Relaxed structures: Nb3Au2

Films of Nb3Au2 with (110) faces were cut to different thicknesses. Each has the bulk's composition, and bare surfaces. The in-plane lattice was held at the bulk's, and all atoms relaxed.

The (110) surface of Nb3Au2 (I4/mmm), 4.8 Å film, relaxed in r2SCAN:
10
Lattice="4.8098 0 0 -2.4049 7.6454 0 0 0 15.3855" pbc="T T F"
Au 2.405 3.043 6.38
Au 0 4.603 6.38
Nb 2.405 0 6.6
Nb 0 1.495 6.653
Nb 2.405 6.15 6.653
Nb 2.405 1.495 8.733
Nb 0 6.15 8.733
Nb 0 0 8.785
Au 0 3.043 9.005
Au 2.405 4.603 9.005

The (110) surface of Nb3Au2 (I4/mmm), 4.8 Å film, relaxed in PBEsol:
10
Lattice="4.7712 0 0 -2.3856 7.5799 0 0 0 15.3855" pbc="T T F"
Au 2.386 3.019 6.415
Au 0 4.561 6.415
Nb 2.386 0 6.61
Nb 0 1.496 6.648
Nb 2.386 6.083 6.648
Nb 2.386 1.496 8.738
Nb 0 6.083 8.738
Nb 0 0 8.775
Au 0 3.019 8.971
Au 2.386 4.561 8.971

The (110) surface of Nb3Au2 (I4/mmm), 7.2 Å film, relaxed in r2SCAN:
15
Lattice="4.8098 0 0 -2.4049 7.6454 0 0 0 17.7711" pbc="T T F"
Au 2.405 3.008 6.406
Au 0 4.638 6.406
Nb 0 1.428 6.569
Nb 2.405 6.217 6.569
Nb 2.405 0 6.655
Nb 0 0 8.886
Nb 2.405 1.59 8.886
Au 0 3.054 8.886
Au 2.405 4.592 8.886
Nb 0 6.055 8.886
Nb 2.405 0 11.116
Nb 0 1.428 11.202
Nb 2.405 6.217 11.202
Au 2.405 3.008 11.365
Au 0 4.638 11.365

The (110) surface of Nb3Au2 (I4/mmm), 7.2 Å film, relaxed in PBEsol:
15
Lattice="4.7712 0 0 -2.3856 7.5799 0 0 0 17.7711" pbc="T T F"
Au 2.386 2.996 6.448
Au 0 4.584 6.448
Nb 0 1.433 6.579
Nb 2.386 6.147 6.579
Nb 2.386 0 6.652
Nb 0 0 8.886
Nb 2.386 1.571 8.886
Au 0 3.027 8.886
Au 2.386 4.553 8.886
Nb 0 6.009 8.886
Nb 2.386 0 11.119
Nb 0 1.433 11.192
Nb 2.386 6.147 11.192
Au 2.386 2.996 11.323
Au 0 4.584 11.323

The (110) surface of Nb3Au2 (I4/mmm), 9.5 Å film, relaxed in r2SCAN:
20
Lattice="4.8098 0 0 -2.4049 7.6454 0 0 0 20.1566" pbc="T T F"
Au 2.405 3.011 6.396
Au 0 4.635 6.396
Nb 2.405 0 6.635
Nb 0 1.442 6.571
Nb 2.405 6.203 6.571
Nb 2.405 1.564 8.83
Nb 0 6.082 8.83
Nb 0 0 8.909
Au 0 3.043 8.875
Au 2.405 4.603 8.875
Nb 2.405 0 11.247
Nb 0 1.564 11.327
Au 2.405 3.043 11.281
Au 0 4.603 11.281
Nb 2.405 6.082 11.327
Nb 0 0 13.522
Nb 2.405 1.442 13.586
Nb 0 6.203 13.586
Au 0 3.011 13.76
Au 2.405 4.635 13.76

The (110) surface of Nb3Au2 (I4/mmm), 9.5 Å film, relaxed in PBEsol:
20
Lattice="4.7712 0 0 -2.3856 7.5799 0 0 0 20.1566" pbc="T T F"
Au 2.386 2.998 6.445
Au 0 4.581 6.445
Nb 2.386 0 6.642
Nb 0 1.446 6.593
Nb 2.386 6.134 6.593
Nb 2.386 1.545 8.845
Nb 0 6.035 8.845
Nb 0 0 8.915
Au 0 3.019 8.89
Au 2.386 4.561 8.89
Nb 2.386 0 11.241
Nb 0 1.545 11.311
Au 2.386 3.019 11.267
Au 0 4.561 11.267
Nb 2.386 6.035 11.311
Nb 0 0 13.515
Nb 2.386 1.446 13.564
Nb 0 6.134 13.564
Au 0 2.998 13.712
Au 2.386 4.581 13.712
